Relaxed structures: Cs2SnBr2I4

In Cs2SnBr2I4, a fraction x of the Br atoms was replaced by Cl. Every composition used one cell of 9 atoms with 2 of these sites, and the atoms and the lattice relaxed.

Cs2SnBr2I4 (I4/mmm), relaxed in PBEsol (VASP):
{"group": "I4/mmm", "cell": {"a": 8.061, "c": 11.258}, "sites": [["Br", "4e", 0, 0, 0.2353], ["Cs", "4d", 0, 0.5, 0.25], ["I", "8h", 0.2495, 0.2495, 0.5], ["Sn", "2a", 0, 0, 0]]}

Cs2SnBr2I4 (I4/mmm), relaxed in r2SCAN (VASP):
{"group": "I4/mmm", "cell": {"a": 8.24, "c": 11.47}, "sites": [["Br", "4e", 0, 0, 0.2314], ["Cs", "4d", 0, 0.5, 0.25], ["I", "8h", 0.2465, 0.2465, 0], ["Sn", "2a", 0, 0, 0]]}

Cs2SnBr2I4 (I4/mmm), relaxed in PBE (SIESTA):
{"group": "I4/mmm", "cell": {"a": 8.287, "c": 11.653}, "sites": [["Br", "4e", 0, 0, 0.2323], ["Cs", "4d", 0, 0.5, 0.25], ["I", "8h", 0.2489, 0.2489, 0], ["Sn", "2a", 0, 0, 0]]}

Cs2SnBrClI4 (I4mm), relaxed in PBE (SIESTA):
{"group": "I4mm", "cell": {"a": 8.269, "c": 11.561}, "sites": [["Br", "2a", 0, 0, 0.2325], ["Cl", "2a", 0, 0, 0.7786], ["Cs", "4b", 0, 0.5, 0.2489], ["I", "8c", 0.2491, 0.2491, 0.9982], ["Sn", "2a", 0, 0, 0.9981]]}

Cs2SnCl2I4 (I4/mmm), relaxed in PBEsol (VASP):
{"group": "I4/mmm", "cell": {"a": 8.039, "c": 11.077}, "sites": [["Cl", "4e", 0, 0, 0.2241], ["Cs", "4d", 0, 0.5, 0.25], ["I", "8h", 0.2492, 0.2492, 0.5], ["Sn", "2a", 0, 0, 0]]}

Cs2SnCl2I4 (I4/mmm), relaxed in r2SCAN (VASP):
{"group": "I4/mmm", "cell": {"a": 8.215, "c": 11.235}, "sites": [["Cl", "4e", 0, 0, 0.221], ["Cs", "4d", 0, 0.5, 0.25], ["I", "8h", 0.2469, 0.2469, 0], ["Sn", "2a", 0, 0, 0]]}

Cs2SnCl2I4 (I4/mmm), relaxed in PBE (SIESTA):
{"group": "I4/mmm", "cell": {"a": 8.245, "c": 11.476}, "sites": [["Cl", "4e", 0, 0, 0.2216], ["Cs", "4d", 0, 0.5, 0.25], ["I", "8h", 0.2495, 0.2495, 0], ["Sn", "2a", 0, 0, 0]]}
